Relaxed structures: HfPtSe4

In HfPtSe4, every Hf atom was replaced by Zr or Sn. Each began in the structure of HfPtSe4, and the atoms and the lattice relaxed within its symmetry.

HfPtSe4 (P-3m1), relaxed in LDA (GPAW):
{"group": "P-3m1", "cell": {"a": 3.68, "c": 11.014}, "sites": [["Hf", "1a", 0, 0, 0], ["Pt", "1b", 0, 0, 0.5], ["Se", "2d", "1/3", "2/3", 0.1427], ["Se", "2d", "1/3", "2/3", 0.6167]]}

HfPtSe4 (P-3m1), relaxed in r2SCAN+rVV10 (VASP):
{"group": "P-3m1", "cell": {"a": 3.726, "c": 11.763}, "sites": [["Hf", "1a", 0, 0, 0], ["Pt", "1b", 0, 0, 0.5], ["Se", "2d", "1/3", "2/3", 0.1333], ["Se", "2d", "1/3", "2/3", 0.6108]]}

ZrPtSe4 (P-3m1), relaxed in LDA (GPAW):
{"group": "P-3m1", "cell": {"a": 3.689, "c": 10.895}, "sites": [["Pt", "1b", 0, 0, 0.5], ["Se", "2d", "1/3", "2/3", 0.1463], ["Se", "2d", "1/3", "2/3", 0.6175], ["Zr", "1a", 0, 0, 0]]}

ZrPtSe4 (P-3m1), relaxed in r2SCAN+rVV10 (VASP):
{"group": "P-3m1", "cell": {"a": 3.746, "c": 11.642}, "sites": [["Pt", "1b", 0, 0, 0.5], ["Se", "2d", "1/3", "2/3", 0.1368], ["Se", "2d", "1/3", "2/3", 0.611], ["Zr", "1a", 0, 0, 0]]}

SnPtSe4 (P-3m1), relaxed in PBE+D3(BJ) (VASP):
{"group": "P-3m1", "cell": {"a": 3.811, "c": 10.752}, "sites": [["Pt", "1b", 0, 0, 0.5], ["Se", "2d", "1/3", "2/3", 0.1496], ["Se", "2d", "1/3", "2/3", 0.6171], ["Sn", "1a", 0, 0, 0]]}
